Relaxed structures: Hf2Ti2VSe10

Sheets with different numbers of layers were taken from layered Hf2Ti2VSe10, stacked as in the bulk. Each sheet stands free in vacuum, and its atoms and in-plane lattice relaxed.

Hf2Ti2VSe10 (C2/m), spin-polarized, relaxed in rVV10:
{"group": "C2/m", "cell": {"a": 13.825, "b": 3.641, "c": 14.019, "beta": 91.01}, "sites": [["Hf", "4i", 0.1962, 0, 0.1056], ["Se", "4i", 0.038, 0, 0.6787], ["Se", "4i", 0.0572, 0.5, 0.1235], ["Se", "4i", 0.1311, 0.5, 0.488], ["Se", "4i", 0.1626, 0, 0.9133], ["Se", "4i", 0.2283, 0, 0.2941], ["Ti", "4i", 0.0933, 0.5, 0.311], ["V", "2c", 0, 0, 0.5]]}

A sheet of Hf2Ti2VSe10 (C2/m), 1 layer, spin-polarized, relaxed in r2SCAN+D3(BJ):
15
Lattice="15.6844 0.0034 0 -0.4134 3.5738 0 0 0 16.226" pbc="T T F"
Se 2.074 0.24 6.521
Se 14.303 1.654 6.527
Se 8.323 0.963 6.599
Se 5.112 2.402 6.59
Se 11.073 3.092 6.577
Ti 6.355 0.735 8.121
Ti 12.214 1.413 8.105
Hf 2.974 2.155 8.121
V 9.078 2.861 8.113
Hf 15.182 3.567 8.105
Se 10.247 1.185 9.626
Se 7.083 2.63 9.649
Se 13.044 3.32 9.636
Se 4.267 0.494 9.699
Se 0.811 1.905 9.705

A sheet of Hf2Ti2VSe10 (C2/m), 1 layer, spin-polarized, relaxed in rVV10:
15
Lattice="15.7932 -0.0014 0 -0.4174 3.6082 0 0 0 16.226" pbc="T T F"
Se 2.081 0.241 6.488
Se 14.385 1.664 6.509
Se 5.156 2.425 6.542
Se 8.404 0.972 6.557
Se 11.139 3.117 6.562
Ti 6.413 0.742 8.095
Ti 12.285 1.421 8.13
Hf 3.001 2.175 8.111
V 9.14 2.886 8.113
Hf 15.28 3.596 8.115
Se 4.313 0.499 9.717
Se 10.294 1.191 9.669
Se 0.823 1.923 9.738
Se 7.142 2.654 9.663
Se 13.124 3.346 9.684

A sheet of Hf2Ti2VSe10 (C2/m), 2 layers, spin-polarized, relaxed in r2SCAN+D3(BJ):
30
Lattice="15.673 0.0035 0 -0.4131 3.571 0 0 0 22.3822" pbc="T T F"
Se 2.096 0.242 6.459
Se 14.272 1.651 6.481
Se 5.163 2.407 6.6
Se 11.05 3.088 6.61
Se 8.343 0.965 6.662
Hf 15.191 3.567 8.031
Ti 12.222 1.414 8.117
Hf 2.99 2.155 8.069
Ti 6.364 0.736 8.168
V 9.083 2.86 8.197
Se 0.818 1.904 9.633
Se 13.088 3.323 9.614
Se 4.237 0.49 9.673
Se 10.281 1.189 9.675
Se 7.077 2.628 9.702
Se 1.942 0.225 12.709
Se 14.362 1.661 12.68
Se 4.949 2.382 12.749
Se 11.158 3.1 12.707
Se 8.351 0.966 12.768
V 12.356 1.429 14.186
Ti 15.076 3.553 14.214
Hf 2.776 2.131 14.314
Ti 9.217 2.876 14.266
Hf 6.248 0.723 14.351
Se 13.096 3.324 15.72
Se 10.389 1.202 15.772
Se 0.603 1.879 15.782
Se 4.083 0.472 15.923
Se 7.167 2.638 15.902

A sheet of Hf2Ti2VSe10 (C2/m), 2 layers, spin-polarized, relaxed in rVV10:
30
Lattice="15.8081 -0.0008 0 -0.4176 3.6104 0 0 0 22.3822" pbc="T T F"
Se 2.115 0.245 6.414
Se 14.38 1.663 6.442
Se 8.435 0.976 6.626
Se 5.22 2.433 6.552
Se 11.129 3.117 6.584
Hf 3.025 2.179 8.05
Hf 15.32 3.601 8.016
Ti 6.431 0.744 8.148
Ti 12.318 1.425 8.119
V 9.162 2.889 8.203
Se 0.827 1.925 9.649
Se 13.198 3.356 9.64
Se 4.283 0.495 9.688
Se 10.359 1.198 9.709
Se 7.146 2.656 9.721
Se 1.95 0.226 12.694
Se 8.425 0.975 12.742
Se 14.476 1.675 12.661
Se 4.988 2.406 12.733
Se 11.264 3.132 12.673
V 12.461 1.441 14.179
Ti 15.192 3.587 14.234
Hf 2.79 2.152 14.332
Ti 9.305 2.906 14.263
Hf 6.303 0.729 14.366
Se 10.494 1.214 15.798
Se 0.594 1.898 15.83
Se 13.188 3.355 15.756
Se 7.243 2.667 15.94
Se 4.118 0.476 15.968
